Relaxed structures: HfNb2WN4

One point defect at a time was put into HfNb2WN4: W vacancy; N interstitial. The perfect cell has 32 atoms. Its lattice was held, and the atoms relaxed.

HfNb2WN4 (P-6m2), relaxed in r2SCAN (our DFT code):
{"group": "P-6m2", "cell": {"a": 2.975, "c": 11.196}, "sites": [["Hf", "1d", "1/3", "2/3", 0.5], ["N", "2i", "2/3", "1/3", 0.1183], ["N", "2i", "2/3", "1/3", 0.3696], ["Nb", "2g", 0, 0, 0.25], ["W", "1c", "1/3", "2/3", 0]]}

HfNb2WN4 (P-6m2), relaxed in SOGGA11 (VASP):
{"group": "P-6m2", "cell": {"a": 2.977, "c": 10.998}, "sites": [["Hf", "1d", "1/3", "2/3", 0.5], ["N", "2i", "2/3", "1/3", 0.1196], ["N", "2i", "2/3", "1/3", 0.3689], ["Nb", "2g", 0, 0, 0.2499], ["W", "1c", "1/3", "2/3", 0]]}

A neutral W vacancy in HfNb2WN4 (P-6m2), 32-atom cell, relaxed in r2SCAN (our DFT code):
{"group": "P-6m2", "cell": {"a": 5.95, "c": 11.196}, "sites": [["Hf", "1b", 0, 0, 0.5], ["Hf", "3k", 0.5007, 0.0014, 0.5], ["N", "2i", "2/3", "1/3", 0.1167], ["N", "2i", "2/3", "1/3", 0.368], ["N", "6n", 0.1652, 0.3304, 0.3693], ["N", "6n", 0.1757, 0.3514, 0.1216], ["Nb", "2h", "1/3", "2/3", 0.25], ["Nb", "6n", 0.3307, 0.1653, 0.2446], ["W", "3j", 0.0032, 0.5016, 0]]}

A neutral W vacancy in HfNb2WN4 (P-6m2), 32-atom cell, relaxed in PBEsol (our DFT code):
{"group": "P-6m2", "cell": {"a": 5.935, "c": 11.043}, "sites": [["Hf", "1b", 0, 0, 0.5], ["Hf", "3k", 0.5007, 0.0013, 0.5], ["N", "2i", "2/3", "1/3", 0.1171], ["N", "2i", "2/3", "1/3", 0.3674], ["N", "6n", 0.165, 0.3301, 0.3689], ["N", "6n", 0.1751, 0.3503, 0.1215], ["Nb", "2h", "1/3", "2/3", 0.2504], ["Nb", "6n", 0.3308, 0.1654, 0.2443], ["W", "3j", 0.0034, 0.5017, 0]]}

A neutral W vacancy in HfNb2WN4 (P-6m2), 32-atom cell, relaxed in SOGGA11 (VASP):
{"group": "P-6m2", "cell": {"a": 5.953, "c": 10.998}, "sites": [["Hf", "1b", 0, 0, 0.5], ["Hf", "3k", 0.5008, 0.0016, 0.5], ["N", "2i", "2/3", "1/3", 0.1178], ["N", "2i", "2/3", "1/3", 0.3672], ["N", "6n", 0.1652, 0.3304, 0.3687], ["N", "6n", 0.1757, 0.3515, 0.1226], ["Nb", "2h", "1/3", "2/3", 0.2504], ["Nb", "6n", 0.3307, 0.1653, 0.2446], ["W", "3j", 0.003, 0.5015, 0]]}

A neutral N interstitial in HfNb2WN4 (P-6m2), 32-atom cell, relaxed in r2SCAN (our DFT code):
33
Lattice="5.9496 0 0 -2.9748 5.1525 0 0 0 11.1958" pbc="T T T"
N 1.487 3.149 1.115
N 4.462 2.495 1.301
N 0.011 5.091 1.277
N 2.964 5.091 1.277
N 1.487 1.859 1.49
Nb -1.487 4.19 2.746
Nb -0.028 1.579 2.843
Nb 3.003 1.579 2.843
Nb 1.487 4.286 2.823
N 1.487 2.522 4.132
N 4.462 2.515 4.142
N -0.026 5.068 4.149
N 3.001 5.068 4.149
Hf 1.487 0.82 5.572
Hf 4.462 0.821 5.585
Hf 0.005 3.389 5.567
Hf 2.969 3.389 5.567
N 1.487 2.532 7.018
N 4.462 2.537 7.013
N -0.004 5.107 7.011
N 2.978 5.107 7.011
Nb -0.003 1.679 8.346
Nb 2.978 1.679 8.346
Nb -1.487 4.254 8.337
Nb 1.487 4.251 8.34
N 1.487 2.51 9.822
N 4.462 2.505 9.776
N 0.054 5.15 9.76
N 2.921 5.15 9.76
W 1.487 0.678 11.096
W -0.069 3.504 11.065
W 3.044 3.504 11.065
W 4.462 0.851 11.184

A neutral N interstitial in HfNb2WN4 (P-6m2), 32-atom cell, relaxed in PBEsol (our DFT code):
33
Lattice="5.9354 0 0 -2.9677 5.1402 0 0 0 11.0427" pbc="T T T"
N 1.484 3.145 1.103
N 4.452 2.492 1.289
N 0.011 5.079 1.27
N 2.956 5.079 1.27
N 1.484 1.854 1.466
Nb -1.484 4.188 2.7
Nb -0.031 1.581 2.807
Nb 2.998 1.581 2.807
Nb 1.484 4.286 2.792
N 1.484 2.521 4.072
N 4.452 2.518 4.085
N -0.031 5.058 4.09
N 2.999 5.058 4.09
Hf 1.484 0.818 5.497
Hf 4.452 0.818 5.509
Hf 0.006 3.38 5.491
Hf 2.962 3.38 5.491
N 1.484 2.526 6.924
N 4.452 2.531 6.918
N -0.004 5.094 6.918
N 2.972 5.094 6.918
Nb -0.003 1.675 8.23
Nb 2.971 1.675 8.23
Nb -1.484 4.242 8.228
Nb 1.484 4.24 8.227
N 4.452 2.483 9.637
N 0.06 5.138 9.622
N 2.908 5.138 9.622
N 1.484 2.497 9.683
W 1.484 0.673 10.93
W -0.073 3.488 10.906
W 3.04 3.488 10.906
W 4.452 0.844 11.041

A neutral N interstitial in HfNb2WN4 (P-6m2), 32-atom cell, relaxed in SOGGA11 (VASP):
33
Lattice="5.9531 0 0 -2.9766 5.1556 0 0 0 10.998" pbc="T T T"
N 1.488 3.151 1.111
N 4.465 2.497 1.291
N 0.013 5.096 1.272
N 2.963 5.096 1.272
N 1.488 1.858 1.471
Nb -1.488 4.203 2.694
Nb -0.032 1.586 2.79
Nb 3.008 1.586 2.79
Nb 1.488 4.306 2.776
N 1.488 2.531 4.048
N 4.465 2.524 4.061
N -0.028 5.08 4.066
N 3.005 5.08 4.066
Hf 1.488 0.822 5.472
Hf 4.465 0.824 5.488
Hf 0.005 3.392 5.465
Hf 2.971 3.392 5.465
N 1.488 2.534 6.901
N 4.465 2.538 6.894
N -0.003 5.11 6.892
N 2.98 5.11 6.892
Nb -0.004 1.677 8.199
Nb 2.981 1.677 8.199
Nb -1.488 4.254 8.183
Nb 1.488 4.253 8.193
N 1.488 2.506 9.641
N 4.465 2.499 9.594
N 0.052 5.143 9.575
N 2.925 5.143 9.575
W 1.488 0.67 10.892
W -0.074 3.494 10.874
W 3.051 3.494 10.874
W 4.465 0.844 10.987
